Computed properties of WMoIrCo4Cu (Pm)

WMoIrCo4Cu was built from WMoIrCo5 (Amm2; itself made from WCo3 by substitution) by replacing 20% of the Co by Cu in an ordered pattern.

r2SCAN: meta-GGA DFT (VASP), gave the structure
PBEsol: plane-wave DFT (VASP), relaxed for itself
PET-OMat-S: machine-learned potential, relaxed for itself

Computing times, on virtual CPUs of a shared Intel Xeon server
Method | k-points | One run
r2SCAN (VASP) | 9×8×8 | not given
r2SCAN (GPAW) | 9×8×8 | 7.4 min on 8 CPUs
PBEsol (VASP) | 9×8×8 | not given
MS2 (VASP) | 9×8×8 | not given
PET-OMat-S | n/a | under 1 s on 1 CPU
One run is the wall time to compute the 8-atom cell from scratch, at fixed geometry with those k-points, plus any analysis of its bands, orbitals and charges, which differs between methods.

The properties listed below are for a state with no moment on Co. The density of states is a broadened average over interpolated bands, and can be 20% or more from the value at the Fermi level itself.

Property | r2SCAN | PBEsol | PET-OMat-S
Formation energy (eV/atom) | 0.115 | −0.051 | −0.021
Volume per atom (Å³) | 12.08 | 11.93 | 12.38
Bulk modulus (GPa) | n/a | n/a | 242
Density of states within 0.4 eV of E_F (states/eV per atom) | 0.86 | 0.89 | n/a

It has no band gap in r2SCAN, and the states at the Fermi level are mainly Co d.

At 0 K, PET-OMat-S finds no imaginary vibration in a supercell of 64 atoms. In r2SCAN it is unstable against its elements.

Monoclinic, Pm (No. 6), with a = 5.149 Å, b = 4.162 Å, c = 5.180 Å, β = 119.5°
Cu 1b (0.157, 1/2, 0.831)
Co 1a (0.836, 0, 0.670), 1b (0.673, 1/2, 0.841), 1b (0.151, 1/2, 0.333), 1a (0.839, 0, 0.161)
Mo 1a (0.347, 0, 0.667)
W 1b (0.674, 1/2, 0.339)
Ir 1a (0.323, 0, 0.158)